Relaxed structures: GeSi5N8

In GeSi5N8, every Ge atom was replaced by Zr, Sn or Hf. Each began in the structure of GeSi5N8, and the atoms and the lattice relaxed within its symmetry.

GeSi5N8 (F-43m), relaxed in AM05 (Quantum ESPRESSO):
{"group": "F-43m", "cell": {"a": 7.828}, "sites": [["Ge", "4c", 0.25, 0.25, 0.25], ["N", "16e", 0.1136, 0.1136, 0.3864], ["N", "16e", 0.1324, 0.1324, 0.8676], ["Si", "4a", 0, 0, 0], ["Si", "16e", 0.1249, 0.1249, 0.6249]]}

HfSi5N8 (F-43m), relaxed in AM05 (Quantum ESPRESSO):
{"group": "F-43m", "cell": {"a": 8.013}, "sites": [["Hf", "4c", 0.25, 0.25, 0.25], ["N", "16e", 0.1082, 0.1082, 0.3918], ["N", "16e", 0.1326, 0.1326, 0.8674], ["Si", "4a", 0, 0, 0], ["Si", "16e", 0.123, 0.123, 0.623]]}

ZrSi5N8 (F-43m), held on the lattice of GeSi5N8, relaxed in PBEsol (VASP):
{"group": "F-43m", "cell": {"a": 7.821}, "sites": [["N", "16e", 0.1076, 0.1076, 0.3924], ["N", "16e", 0.1322, 0.1322, 0.8678], ["Si", "4a", 0, 0, 0], ["Si", "16e", 0.1236, 0.1236, 0.6236], ["Zr", "4c", 0.25, 0.25, 0.25]]}
